Relaxed structures: BaPd2As2

In BaPd2As2, one Ba atom in 5 was replaced by Y or Cs. All runs used one cell of 25 atoms, in which the atoms and the lattice relaxed.

BaPd2As2 (I4/mmm), relaxed in PBEsol (Quantum ESPRESSO):
{"group": "I4/mmm", "cell": {"a": 4.459, "c": 10.41}, "sites": [["As", "4e", 0, 0, 0.3703], ["Ba", "2a", 0, 0, 0], ["Pd", "4d", 0, 0.5, 0.25]]}

Y substituting for Ba in BaPd2As2 (I4/mmm), 1 in 5, relaxed in PBEsol (Quantum ESPRESSO):
{"group": "I4/m", "cell": {"a": 9.93, "c": 10.225}, "sites": [["As", "4e", 0, 0, 0.3739], ["As", "16i", 0.1056, 0.699, 0.1271], ["Ba", "8h", 0.0986, 0.7, 0.5], ["Pd", "4d", 0, 0.5, 0.25], ["Pd", "16i", 0.0915, 0.1916, 0.2381], ["Y", "2a", 0, 0, 0]]}

Cs substituting for Ba in BaPd2As2 (I4/mmm), 1 in 5, relaxed in PBEsol (Quantum ESPRESSO):
{"group": "I4/m", "cell": {"a": 9.822, "c": 11.397}, "sites": [["As", "4e", 0, 0, 0.3851], ["As", "16i", 0.1102, 0.6999, 0.1524], ["Ba", "8h", 0.11, 0.6883, 0.5], ["Cs", "2a", 0, 0, 0], ["Pd", "4d", 0, 0.5, 0.25], ["Pd", "16i", 0.0838, 0.1924, 0.2575]]}
